Orthorhombic Ir2AuZn3 from first principles

The starting structure is a calculated one from the Alexandria database (agm005820909).

Our DFT code relaxed the cell in r2SCAN, with our DFT code's soft PAW datasets, plane waves to 500 eV, Gaussian smearing of 0.1 eV. A copy was also relaxed with the hybrid HSE06 (our DFT code), PBEsol (our DFT code) and the machine-learned potential PET-OMAD-S.

Computing times, on virtual CPUs of a shared AMD EPYC server
Method | k-points | One run
r2SCAN (our DFT code) | 9×9×11 | 68 s on 1 CPU
PBEsol (our DFT code) | 9×9×11 | 44 s on 1 CPU
SCAN (VASP) | 9×9×11 | not given
HISS (our DFT code) | 7×7×9 | 32 s on 6 CPUs
HSE06 (our DFT code) | 7×7×9 | 37 s on 6 CPUs
PET-OMAD-S | n/a | under 1 s on 1 CPU
One run is the wall time to compute the 6-atom cell from scratch, at fixed geometry with those k-points, plus any analysis of its bands, orbitals and charges, which differs between methods.

HSE06 tends to make a metal's bands too wide and its moments too large, so a GGA is often nearer to measurement. The density of states is a broadened average over interpolated bands, and can be 20% or more from the value at the Fermi level itself.

data_Ir2AuZn3
_symmetry_space_group_name_H-M 'Cmmm'
_symmetry_Int_Tables_number 65
_cell_length_a 4.219
_cell_length_b 12.722
_cell_length_c 3.147
_cell_angle_alpha 90
_cell_angle_beta 90
_cell_angle_gamma 90
loop_
_atom_site_label
_atom_site_fract_x
_atom_site_fract_y
_atom_site_fract_z
Zn1 0 0.5 0.5
Zn2 0 0.1751 0.5
Ir1 0 0.3382 0
Au1 0 0 0

Property | r2SCAN | HSE06 | PBEsol | PET-OMAD-S
Formation energy (eV/atom) | −0.239 | −0.286 | −0.188 | −0.205
Volume per atom (Å³) | 14.07 | 14.17 | 13.89 | 13.86
Bulk modulus (GPa) | n/a | n/a | 205 | 193
Density of states at E_F (states/eV per atom) | 0.18 | 0.16 | 0.19 | n/a
Shear modulus (GPa) | n/a | n/a | 77 | 69
Debye temperature from elasticity (K) | n/a | n/a | 309 | 294
Highest phonon at Γ (cm⁻¹) | 219 | 220 | 223 | 220

It has no band gap in r2SCAN. It has none in HISS or HSE06 either.

At 0 K, r2SCAN finds no imaginary vibration at the zone centre.